Relaxed structures: TiNbCN

One point defect at a time was put into TiNbCN: C vacancy; N vacancy; N interstitial. The perfect cell has 28 atoms. Its lattice was held, and the atoms relaxed.

A neutral C vacancy in TiNbCN (R3m), 28-atom cell, relaxed in PBEsol (VASP):
{"group": "R3", "cell": {"a": 8.099, "c": 15.097}, "sites": [["C", "9b", 0.05, 0.8092, 0.0208], ["C", "9b", 0.1434, 0.4254, 0.3537], ["N", "3a", 0, 0, 0.8594], ["N", "9b", 0.0491, 0.81, 0.5269], ["N", "9b", 0.144, 0.4306, 0.8614], ["Nb", "3a", 0, 0, 0.105], ["Nb", "9b", 0.0482, 0.8098, 0.7707], ["Nb", "9b", 0.1352, 0.4211, 0.1099], ["Ti", "3a", 0, 0, 0.6099], ["Ti", "9b", 0.048, 0.7955, 0.2698], ["Ti", "9b", 0.1412, 0.4295, 0.6107]]}

A neutral N vacancy in TiNbCN (R3m), 28-atom cell, relaxed in PBEsol (VASP):
{"group": "R3", "cell": {"a": 8.099, "c": 15.097}, "sites": [["C", "3a", 0, 0, 0.4973], ["C", "9b", 0.0463, 0.8093, 0.1623], ["C", "9b", 0.1436, 0.4288, 0.4976], ["N", "9b", 0.0501, 0.8102, 0.6697], ["N", "9b", 0.1423, 0.4271, 0.0031], ["Nb", "3a", 0, 0, 0.2479], ["Nb", "9b", 0.0477, 0.8023, 0.9132], ["Nb", "9b", 0.1429, 0.4289, 0.2491], ["Ti", "3a", 0, 0, 0.7521], ["Ti", "9b", 0.0457, 0.8086, 0.418], ["Ti", "9b", 0.1316, 0.417, 0.7537]]}

A neutral N interstitial in TiNbCN (R3m), 28-atom cell, relaxed in PBEsol (VASP):
{"group": "R3", "cell": {"a": 8.099, "c": 15.097}, "sites": [["C", "3a", 0, 0, 0.3574], ["C", "9b", 0.0454, 0.8128, 0.027], ["C", "9b", 0.1432, 0.4296, 0.3564], ["N", "3a", 0, 0, 0.2675], ["N", "3a", 0, 0, 0.8631], ["N", "9b", 0.049, 0.8099, 0.5297], ["N", "9b", 0.1223, 0.4011, 0.8583], ["Nb", "3a", 0, 0, 0.1162], ["Nb", "9b", 0.0475, 0.8124, 0.7738], ["Nb", "9b", 0.1409, 0.43, 0.1093], ["Ti", "3a", 0, 0, 0.6114], ["Ti", "9b", 0.0499, 0.7903, 0.2782], ["Ti", "9b", 0.1422, 0.4316, 0.6133]]}
